Relaxed structures: Sr2Rh2GeSi

Biaxial strain was applied to Sr2Rh2GeSi in the (001) plane. Positive strain is tensile. The atoms and the rest of the lattice relaxed, so that the only stress is the imposed one.

Sr2Rh2GeSi (P4mm), relaxed in vdW-DF3-opt1 (Quantum ESPRESSO) (doubtful: it relaxed to a cell whose proportions differ from the given one's by over 8%):
{"group": "P4mm", "cell": {"a": 4.117, "c": 8.225}, "sites": [["Ge", "1a", 0, 0, 0.5277], ["Rh", "2c", 0, 0.5, 0.6959], ["Si", "1b", 0.5, 0.5, 0.8423], ["Sr", "1a", 0, 0, 0.0075], ["Sr", "1b", 0.5, 0.5, 0.3765]]}

Sr2Rh2GeSi (P4mm), relaxed in LDA (SIESTA) (doubtful: it relaxed to a cell whose proportions differ from the given one's by over 8%):
{"group": "P4mm", "cell": {"a": 4.087, "c": 7.998}, "sites": [["Ge", "1a", 0, 0, 0.5226], ["Rh", "2c", 0, 0.5, 0.6965], ["Si", "1b", 0.5, 0.5, 0.8461], ["Sr", "1a", 0, 0, 0.01], ["Sr", "1b", 0.5, 0.5, 0.374]]}

Sr2Rh2GeSi (P4mm), -1% biaxial strain in the (001) plane, relaxed in r2SCAN (VASP):
{"group": "P4mm", "cell": {"a": 4.068, "c": 9.052}, "sites": [["Ge", "1a", 0, 0, 0.5441], ["Rh", "2c", 0, 0.5, 0.696], ["Si", "1b", 0.5, 0.5, 0.8274], ["Sr", "1a", 0, 0, 0.996], ["Sr", "1b", 0.5, 0.5, 0.3863]]}

Sr2Rh2GeSi (P4mm), -1% biaxial strain in the (001) plane, relaxed in PBEsol (VASP):
{"group": "P4mm", "cell": {"a": 4.055, "c": 8.591}, "sites": [["Ge", "1a", 0, 0, 0.5349], ["Rh", "2c", 0, 0.5, 0.696], ["Si", "1b", 0.5, 0.5, 0.8361], ["Sr", "1a", 0, 0, 0.0032], ["Sr", "1b", 0.5, 0.5, 0.3795]]}

Sr2Rh2GeSi (P4mm), -1% biaxial strain in the (001) plane, relaxed in vdW-DF3-opt1 (Quantum ESPRESSO):
{"group": "P4mm", "cell": {"a": 4.075, "c": 8.397}, "sites": [["Ge", "1a", 0, 0, 0.5297], ["Rh", "2c", 0, 0.5, 0.6958], ["Si", "1b", 0.5, 0.5, 0.8407], ["Sr", "1a", 0, 0, 0.007], ["Sr", "1b", 0.5, 0.5, 0.3767]]}

Sr2Rh2GeSi (P4mm), -1% biaxial strain in the (001) plane, relaxed in LDA (SIESTA) (doubtful: it relaxed to a cell whose proportions differ from the given one's by over 8%):
{"group": "P4mm", "cell": {"a": 4.046, "c": 8.186}, "sites": [["Ge", "1a", 0, 0, 0.5254], ["Rh", "2c", 0, 0.5, 0.6964], ["Si", "1b", 0.5, 0.5, 0.844], ["Sr", "1a", 0, 0, 0.0089], ["Sr", "1b", 0.5, 0.5, 0.3747]]}

Sr2Rh2GeSi (P4mm), -2% biaxial strain in the (001) plane, relaxed in r2SCAN (VASP):
{"group": "P4mm", "cell": {"a": 4.027, "c": 9.152}, "sites": [["Ge", "1a", 0, 0, 0.5441], ["Rh", "2c", 0, 0.5, 0.6961], ["Si", "1b", 0.5, 0.5, 0.8278], ["Sr", "1a", 0, 0, 0.9969], ["Sr", "1b", 0.5, 0.5, 0.3849]]}

Sr2Rh2GeSi (P4mm), -2% biaxial strain in the (001) plane, relaxed in PBEsol (VASP):
{"group": "P4mm", "cell": {"a": 4.014, "c": 8.756}, "sites": [["Ge", "1a", 0, 0, 0.5364], ["Rh", "2c", 0, 0.5, 0.696], ["Si", "1b", 0.5, 0.5, 0.8353], ["Sr", "1a", 0, 0, 0.0027], ["Sr", "1b", 0.5, 0.5, 0.3793]]}

Sr2Rh2GeSi (P4mm), -2% biaxial strain in the (001) plane, relaxed in vdW-DF3-opt1 (Quantum ESPRESSO):
{"group": "P4mm", "cell": {"a": 4.033, "c": 8.572}, "sites": [["Ge", "1a", 0, 0, 0.5317], ["Rh", "2c", 0, 0.5, 0.6959], ["Si", "1b", 0.5, 0.5, 0.8394], ["Sr", "1a", 0, 0, 0.0063], ["Sr", "1b", 0.5, 0.5, 0.3766]]}

Sr2Rh2GeSi (P4mm), -2% biaxial strain in the (001) plane, relaxed in LDA (SIESTA) (doubtful: it relaxed to a cell whose proportions differ from the given one's by over 8%):
{"group": "P4mm", "cell": {"a": 4.005, "c": 8.342}, "sites": [["Ge", "1a", 0, 0, 0.527], ["Rh", "2c", 0, 0.5, 0.6964], ["Si", "1b", 0.5, 0.5, 0.843], ["Sr", "1a", 0, 0, 0.0085], ["Sr", "1b", 0.5, 0.5, 0.3746]]}

Sr2Rh2GeSi (P4mm), -3% biaxial strain in the (001) plane, relaxed in r2SCAN (VASP):
{"group": "P4mm", "cell": {"a": 3.985, "c": 9.255}, "sites": [["Ge", "1a", 0, 0, 0.5442], ["Rh", "2c", 0, 0.5, 0.6961], ["Si", "1b", 0.5, 0.5, 0.8282], ["Sr", "1a", 0, 0, 0.9975], ["Sr", "1b", 0.5, 0.5, 0.3836]]}

Sr2Rh2GeSi (P4mm), -3% biaxial strain in the (001) plane, relaxed in PBEsol (VASP):
{"group": "P4mm", "cell": {"a": 3.973, "c": 8.878}, "sites": [["Ge", "1a", 0, 0, 0.5369], ["Rh", "2c", 0, 0.5, 0.6961], ["Si", "1b", 0.5, 0.5, 0.8352], ["Sr", "1a", 0, 0, 0.0033], ["Sr", "1b", 0.5, 0.5, 0.3781]]}

Sr2Rh2GeSi (P4mm), -3% biaxial strain in the (001) plane, relaxed in vdW-DF3-opt1 (Quantum ESPRESSO):
{"group": "P4mm", "cell": {"a": 3.992, "c": 8.747}, "sites": [["Ge", "1a", 0, 0, 0.5336], ["Rh", "2c", 0, 0.5, 0.6959], ["Si", "1b", 0.5, 0.5, 0.8381], ["Sr", "1a", 0, 0, 0.0056], ["Sr", "1b", 0.5, 0.5, 0.3767]]}

Sr2Rh2GeSi (P4mm), -3% biaxial strain in the (001) plane, relaxed in LDA (SIESTA) (doubtful: it relaxed to a cell whose proportions differ from the given one's by over 8%):
{"group": "P4mm", "cell": {"a": 3.965, "c": 8.487}, "sites": [["Ge", "1a", 0, 0, 0.5283], ["Rh", "2c", 0, 0.5, 0.6964], ["Si", "1b", 0.5, 0.5, 0.8422], ["Sr", "1a", 0, 0, 0.0084], ["Sr", "1b", 0.5, 0.5, 0.374]]}

Sr2Rh2GeSi (P4mm), -3% biaxial strain in the (001) plane, other dimensions held, relaxed in r2SCAN (VASP):
{"group": "P4mm", "cell": {"a": 3.985, "c": 8.94}, "sites": [["Ge", "1a", 0, 0, 0.539], ["Rh", "2c", 0, 0.5, 0.6961], ["Si", "1b", 0.5, 0.5, 0.8329], ["Sr", "1a", 0, 0, 0.0034], ["Sr", "1b", 0.5, 0.5, 0.3783]]}

Sr2Rh2GeSi (P4mm), -3% biaxial strain in the (001) plane, other dimensions held, relaxed in PBEsol (VASP):
{"group": "P4mm", "cell": {"a": 3.973, "c": 8.427}, "sites": [["Ge", "1a", 0, 0, 0.5282], ["Rh", "2c", 0, 0.5, 0.6961], ["Si", "1b", 0.5, 0.5, 0.8433], ["Sr", "1a", 0, 0, 0.0116], ["Sr", "1b", 0.5, 0.5, 0.3704]]}

Sr2Rh2GeSi (P4mm), -3% biaxial strain in the (001) plane, other dimensions held, relaxed in vdW-DF3-opt1 (Quantum ESPRESSO) (doubtful: it relaxed to a cell whose proportions differ from the given one's by over 8%):
{"group": "P4mm", "cell": {"a": 3.992, "c": 8.235}, "sites": [["Ge", "1a", 0, 0, 0.5229], ["Rh", "2c", 0, 0.5, 0.6959], ["Si", "1b", 0.5, 0.5, 0.8481], ["Sr", "1a", 0, 0, 0.0153], ["Sr", "1b", 0.5, 0.5, 0.3677]]}

Sr2Rh2GeSi (P4mm), -3% biaxial strain in the (001) plane, other dimensions held, relaxed in LDA (SIESTA) (doubtful: it relaxed to a cell whose proportions differ from the given one's by over 8%):
{"group": "P4mm", "cell": {"a": 3.965, "c": 7.999}, "sites": [["Ge", "1a", 0, 0, 0.5175], ["Rh", "2c", 0, 0.5, 0.6965], ["Si", "1b", 0.5, 0.5, 0.8522], ["Sr", "1a", 0, 0, 0.0182], ["Sr", "1b", 0.5, 0.5, 0.365]]}
